Computed properties of MnCo2Au (P4mm)

This crystal was built from MnCo2Ag (Pmm2; itself made from NiFe by substitution) by replacing Ag by Au.

PBE: plane-wave DFT (VASP), gave the structure
MACE-MPA-0: machine-learned potential, relaxed for itself
MS2: meta-GGA DFT (VASP), at the PBE geometry

Computing times, on virtual CPUs of a shared server
Method | k-points | One run
PBE (VASP) | 13×13×5 | 2.5 min on 1 CPU
MS2 (VASP) | 13×13×5 | 14 min on 2 CPUs
MACE-MPA-0 | n/a | under 1 s on 1 CPU
One run is the wall time to compute the 4-atom cell from scratch, at fixed geometry with those k-points, plus any analysis of its bands, orbitals and charges, which differs between methods.

The density of states is a broadened average over interpolated bands, and can be 20% or more from the value at the Fermi level itself. The formation energy's elemental references include antiferromagnetic fcc Mn. The Fermi velocity is from interpolated bands, which at times puts it 10 to 20% too low. Bulk MnCo2Au was computed with parallel spins. At its relaxed geometry under PBE, the lower of two antiparallel starts ends within 15 meV per magnetic atom, so the true order is left open.

data_MnCo2Au
_symmetry_space_group_name_H-M 'P4mm'
_symmetry_Int_Tables_number 99
_cell_length_a 2.799
_cell_length_b 2.799
_cell_length_c 6.908
_cell_angle_alpha 90
_cell_angle_beta 90
_cell_angle_gamma 90
loop_
_atom_site_label
_atom_site_fract_x
_atom_site_fract_y
_atom_site_fract_z
Mn1 0 0 0.9684
Co1 0 0 0.5385
Co2 0.5 0.5 0.7337
Au1 0.5 0.5 0.2594

Property | Method and value
Formation energy (eV/atom) | PBE gives 0.085, MACE-MPA-0 gives 0.081
Spin moment per atom (μB) | PBE gives 1.79, MS2 gives 1.83
Volume per atom (Å³) | PBE gives 13.53, MACE-MPA-0 gives 13.66
Bulk modulus (GPa) | MACE-MPA-0 gives 146
Density of states at E_F (states/eV per atom) | PBE gives 0.85, MS2 gives 0.54
Mean Fermi velocity (10⁵ m/s) | PBE gives 2.6, MS2 gives 4.1

It has no band gap in PBE, and the states at the Fermi level are mainly Co d.

At 0 K, MACE-MPA-0 finds no imaginary vibration in a supercell of 16 atoms. In PBE it is unstable against its elements.